Crystal record: RbGaO2 (I-42d)

RbGaO2 was modelled from RbAlO2 (I-42d) by replacing Al by Ga.

How was it computed?
HSE06: hybrid DFT (VASP), gave the structure
G0W0@HSE06: many-body GW (VASP), at the HSE06 geometry
r2SCAN: meta-GGA DFT (VASP), relaxed for itself
MACE-MPA-0: machine-learned potential, relaxed for itself

Computing times, on virtual CPUs of a shared Intel Xeon server
Method | k-points | One run
HSE06 (VASP) | 4×4×4 | 7.7 min on 16 CPUs
r2SCAN (VASP) | 7×7×7 | 5.4 min on 1 CPU
SCAN (VASP) | 7×7×7 | 6 min on 1 CPU
HSEsol (VASP) | 3×3×3 | 2.1 min on 12 CPUs
G0W0@HSE06 (VASP) | 3×3×3 | 19 min on 16 CPUs
evGW0@PBEsol (VASP) | 3×3×3 | 5.9 min on 16 CPUs
G0W0+BSE (VASP) | 5×5×5 | 10 min on 16 CPUs
MACE-MPA-0 | n/a | under 1 s on 1 CPU
One run is the wall time to compute the 8-atom cell from scratch, at fixed geometry with those k-points, plus any analysis of its bands, orbitals and charges, which differs between methods. Semilocal runs correct the energies, forces and stresses of HSE06 (VASP) and HSEsol (VASP) for a coarse k-mesh, and a single run's time leaves them out. The time of a method with +BSE in its name includes its semilocal bands and screening, but not the run whose gap it borrows.

The G0W0@HSE06 gap is rough, as its basis and k-mesh aren't fully converged.

Where are the atoms?
data_RbGaO2
_symmetry_space_group_name_H-M 'I-42d'
_symmetry_Int_Tables_number 122
_cell_length_a 5.77
_cell_length_b 5.77
_cell_length_c 7.9
_cell_angle_alpha 90
_cell_angle_beta 90
_cell_angle_gamma 90
loop_
_atom_site_label
_atom_site_fract_x
_atom_site_fract_y
_atom_site_fract_z
O1 0.3957 0.25 0.125
Ga1 0 0 0.5
Rb1 0 0 0

Rb has 4 O at 2.88 Å; Ga has 4 O at 1.85 Å.

What does the calculation predict?
Property | Method and value
Band gap (eV) | HSE06 gives 4.82, G0W0@HSE06 gives 5.94, r2SCAN gives 3.74
Formation energy (eV/atom) | HSE06 gives −1.898, r2SCAN gives −2.034, MACE-MPA-0 gives −1.948
Volume per atom (Å³) | HSE06 gives 16.44, r2SCAN gives 16.33, MACE-MPA-0 gives 16.99
Bulk modulus (GPa) | MACE-MPA-0 gives 61
Harmonic-mean electron mass (m_e) | r2SCAN gives 0.366
Harmonic-mean hole mass (m_e) | r2SCAN gives 3.59
Shear modulus (GPa) | MACE-MPA-0 gives 27

The self-consistent evGW0@PBEsol in the program VASP gives a band gap of 5.47 eV. Excitons were added by the Bethe-Salpeter equation (G0W0+BSE, in VASP), on PBEsol bands moved rigidly to the gap of G0W0@HSE06. The equation's k-mesh and limited bands can put its refractive index 5% off, or 10% near the absorption edge. Too narrow a borrowed gap puts the excitons too low by as much, and an index too high. In G0W0+BSE, the mean refractive index at 589 nm is 1.79.

What is known of its stability?
At 0 K, PBEsol in the program VASP finds it unstable, with imaginary vibration at the zone centre (down to 27i cm⁻¹).